Relaxed structures: GeSiO4

Hydrostatic pressure was applied to GeSiO4. The atoms and the lattice relaxed at each pressure.

GeSiO4 (P21), at 2 GPa, relaxed in r2SCAN (VASP):
{"group": "P2_1", "cell": {"a": 4.776, "b": 8.129, "c": 5.002, "beta": 118.2}, "sites": [["Ge", "2a", 0.4709, 0.0633, 0.6718], ["O", "2a", 0.1573, 0.9277, 0.5799], ["O", "2a", 0.2098, 0.4945, 0.9946], ["O", "2a", 0.3664, 0.2583, 0.7223], ["O", "2a", 0.4109, 0.5704, 0.6064], ["Si", "2a", 0.2081, 0.4358, 0.684]]}

GeSiO4 (P21), at 2 GPa, relaxed in PBEsol (Quantum ESPRESSO):
{"group": "P2_1", "cell": {"a": 4.785, "b": 8.18, "c": 5.001, "beta": 118.39}, "sites": [["Ge", "2a", 0.468, 0.0629, 0.673], ["O", "2a", 0.1554, 0.9272, 0.5864], ["O", "2a", 0.208, 0.4955, 0.9923], ["O", "2a", 0.3689, 0.2583, 0.7253], ["O", "2a", 0.4177, 0.5703, 0.6091], ["Si", "2a", 0.2109, 0.4359, 0.6825]]}

GeSiO4 (P21), at 4 GPa, relaxed in r2SCAN (VASP):
{"group": "P2_1", "cell": {"a": 4.645, "b": 8.003, "c": 4.931, "beta": 117.7}, "sites": [["Ge", "2a", 0.4858, 0.0642, 0.674], ["O", "2a", 0.1722, 0.9221, 0.5854], ["O", "2a", 0.1817, 0.4941, 0.9956], ["O", "2a", 0.3717, 0.2585, 0.7343], ["O", "2a", 0.4017, 0.5759, 0.6142], ["Si", "2a", 0.1958, 0.4351, 0.6876]]}

GeSiO4 (P21), at 4 GPa, relaxed in PBEsol (Quantum ESPRESSO):
{"group": "P2_1", "cell": {"a": 4.642, "b": 8.027, "c": 4.927, "beta": 117.81}, "sites": [["Ge", "2a", 0.4852, 0.0639, 0.6748], ["O", "2a", 0.1726, 0.9206, 0.5903], ["O", "2a", 0.1773, 0.4948, 0.9941], ["O", "2a", 0.375, 0.2585, 0.7389], ["O", "2a", 0.4052, 0.577, 0.6168], ["Si", "2a", 0.1966, 0.4352, 0.687]]}

GeSiO4 (P21), at 8 GPa, relaxed in r2SCAN (VASP):
{"group": "P2_1", "cell": {"a": 4.437, "b": 7.839, "c": 4.831, "beta": 116.69}, "sites": [["Ge", "2a", 0.4942, 0.5664, 0.3248], ["O", "2a", 0.144, 0.4928, 0.0012], ["O", "2a", 0.1903, 0.9156, 0.5878], ["O", "2a", 0.3795, 0.2584, 0.7533], ["O", "2a", 0.3909, 0.5829, 0.6279], ["Si", "2a", 0.1803, 0.4339, 0.6966]]}

GeSiO4 (P21), at 8 GPa, relaxed in PBEsol (Quantum ESPRESSO):
{"group": "P2_1", "cell": {"a": 4.421, "b": 7.853, "c": 4.827, "beta": 116.81}, "sites": [["Ge", "2a", 0.4929, 0.5661, 0.3221], ["O", "2a", 0.1365, 0.494, 0.9975], ["O", "2a", 0.1926, 0.9134, 0.5947], ["O", "2a", 0.3831, 0.2584, 0.7598], ["O", "2a", 0.3927, 0.5842, 0.6286], ["Si", "2a", 0.1796, 0.4339, 0.6948]]}
